Relaxed structures: SrBiO3

The amount of N in SrBiO3 was varied, by putting it in place of one O atom (site 1 of 2) in cells of 40 and 10 atoms. In each cell the atoms and the lattice relaxed.

SrBiO3 (R3), relaxed in r2SCAN (VASP):
{"group": "R3", "cell": {"a": 6.012, "c": 15.833}, "sites": [["Bi", "3a", 0, 0, 0.4832], ["Bi", "3a", 0, 0, 0.7824], ["O", "9b", 0.062, 0.3883, 0.0648], ["O", "9b", 0.0678, 0.7301, 0.549], ["Sr", "3a", 0, 0, 0.2676], ["Sr", "3a", 0, 0, 0.999]]}

N substituting for O (site 1 of 2) in SrBiO3 (R3), 4.17% N, spin-polarized, relaxed in r2SCAN (VASP):
40
Lattice="-5.988 3.4698 -5.2998 5.99 3.4558 -5.3112 0.0132 -6.938 -5.3135" pbc="T T T"
Sr 0.013 -0.016 -15.904
Bi -3.004 -1.739 -12.973
Bi 3.022 -1.735 -13.038
Bi 0.002 3.45 -12.991
Bi 0.007 0 -12.46
O 2.255 -0.281 -11.694
O -1.382 -1.718 -11.591
O -0.866 2.027 -11.648
Sr 2.977 1.711 -10.56
Sr 3.037 -1.743 -9.603
Sr -0.013 3.435 -9.581
Sr -2.992 -1.724 -9.53
O -1.749 -3.797 -8.798
O 0.683 -1.795 -8.82
O 4.209 -3.803 -8.713
O -5.403 -1.766 -8.736
O 4.159 0.337 -8.715
O -1.834 0.392 -8.738
O 1.188 1.369 -8.731
O -2.382 3.45 -8.701
O 1.158 5.526 -8.738
Bi 0.016 -0.055 -7.687
Bi -0.004 -3.429 -7.226
Bi -2.967 1.704 -7.14
Bi 3.005 1.702 -7.14
O -1.247 -5.168 -6.394
N -0.803 -1.538 -6.363
O 2.1 -3.75 -6.349
O -4.34 -0.067 -6.339
O 1.715 0.021 -6.313
O -0.798 1.399 -6.305
O 5.19 1.412 -6.314
O -3.86 3.802 -6.316
O 2.209 3.812 -6.319
Sr 2.971 -1.75 -5.283
Sr 0.01 3.473 -5.34
Sr 0.019 0.004 -4.251
O -2.377 0.019 -3.466
O 1.209 -2.069 -3.411
O 1.168 2.098 -3.447

N substituting for O (site 1 of 2) in SrBiO3 (R3), 4.17% N, spin-polarized, relaxed in PBEsol (VASP):
40
Lattice="-5.9706 3.4545 -5.2802 5.9719 3.439 -5.2917 0.0141 -6.9126 -5.2983" pbc="T T T"
Sr 0.016 -0.018 -15.854
Bi 3.011 -1.734 -12.993
Bi 0.003 3.434 -12.951
Bi -2.994 -1.738 -12.939
Bi 0.006 -0.004 -12.423
O 2.227 -0.294 -11.63
O -0.861 2.012 -11.597
O -1.373 -1.705 -11.542
Sr 2.973 1.699 -10.536
Sr 3.026 -1.739 -9.573
Sr -0.012 3.415 -9.558
Sr -2.979 -1.717 -9.511
O -1.739 -3.765 -8.768
O 0.691 -1.815 -8.788
O 4.2 -3.777 -8.698
O -5.366 -1.767 -8.713
O 4.14 0.326 -8.701
O -1.836 0.378 -8.72
O 1.187 1.367 -8.707
O -2.36 3.423 -8.678
O 1.141 5.492 -8.708
Bi 0.011 -0.06 -7.657
Bi -0.003 -3.41 -7.211
Bi -2.961 1.698 -7.12
Bi 2.995 1.696 -7.125
O -1.243 -5.136 -6.357
O 2.083 -3.737 -6.322
N -0.79 -1.547 -6.328
O -4.326 -0.056 -6.3
O 1.704 0.027 -6.271
O -0.808 1.394 -6.268
O 5.169 1.411 -6.287
O -3.834 3.772 -6.277
O 2.213 3.777 -6.279
Sr 2.961 -1.741 -5.27
Sr 0.011 3.456 -5.326
Sr 0.013 -0.004 -4.247
O -2.363 0.006 -3.454
O 1.211 -2.046 -3.409
O 1.147 2.076 -3.439
